Computed properties of Cs4Ta3NbO12 (Im-3m)

This crystal was modelled from K4Ta3NbO12 (Im-3m) by replacing K by Cs.

Method
The geometry is from HSE06 (VASP, 520 eV cutoff) under symmetry constraints. Values from r2SCAN (VASP) and the machine-learned potential SevenNet-0 follow a separate relaxation.

Computing times, on virtual CPUs of a shared AMD EPYC server
Method | k-points | One run
HSE06 (VASP) | 2×2×2 | 5.9 min on 16 CPUs
r2SCAN (VASP) | 4×4×4 | 4.7 min on 2 CPUs
r2SCANh (VASP) | 2×2×2 | 4.2 min on 12 CPUs
SevenNet-0 | n/a | under 1 s on 1 CPU
One run is the wall time to compute the 20-atom cell from scratch, at fixed geometry with those k-points, plus any analysis of its bands, orbitals and charges, which differs between methods. Semilocal runs correct the energies, forces and stresses of HSE06 (VASP) for a coarse k-mesh, and a single run's time leaves them out.

A machine-learned potential finds that this structure, once disturbed, distorts and gains at least 189 meV per atom. The HSE06 k-mesh is coarse, which can put its gap about 0.1 eV off.

Structure
The crystal is cubic (Im-3m). Its primitive cell in extended XYZ format, in Å:
20
Lattice="-5.7959 -3.3463 2.3662 5.7959 -3.3463 2.3662 0 6.6925 2.3662" pbc="T T T"
O 1.449 -2.51 3.549
O -1.449 2.51 3.549
O -1.449 -2.51 3.549
O 1.449 2.51 3.549
O 2.898 0 3.549
O -2.898 0 3.549
O 1.448 0.836 1.183
O 4.348 2.51 3.55
O -1.448 0.836 1.183
O -4.348 2.51 3.55
O 0 -1.672 1.183
O 0 -5.02 3.55
Cs 0 0 3.549
Cs -2.898 -1.673 1.183
Cs 0 3.346 1.183
Cs 2.898 -1.673 1.183
Nb 0 0 0
Ta 2.898 1.673 2.366
Ta -2.898 1.673 2.366
Ta 0 -3.346 2.366

Properties
Property | Method and value
Band gap (eV) | HSE06 gives 2.89, r2SCAN gives 2.07
Formation energy (eV/atom) | HSE06 gives −2.416, r2SCAN gives −2.614, SevenNet-0 gives −2.369
Volume per atom (Å³) | HSE06 gives 13.77, r2SCAN gives 13.97, SevenNet-0 gives 14.28
Bulk modulus (GPa) | SevenNet-0 gives 175

In HSE06 the gap is direct; the valence edge is mainly O p and Cs p; the conduction edge is mainly Ta d and Nb d.

Stability
At 0 K, SevenNet-0 finds it unstable, with imaginary vibration at the zone centre (down to 270i cm⁻¹).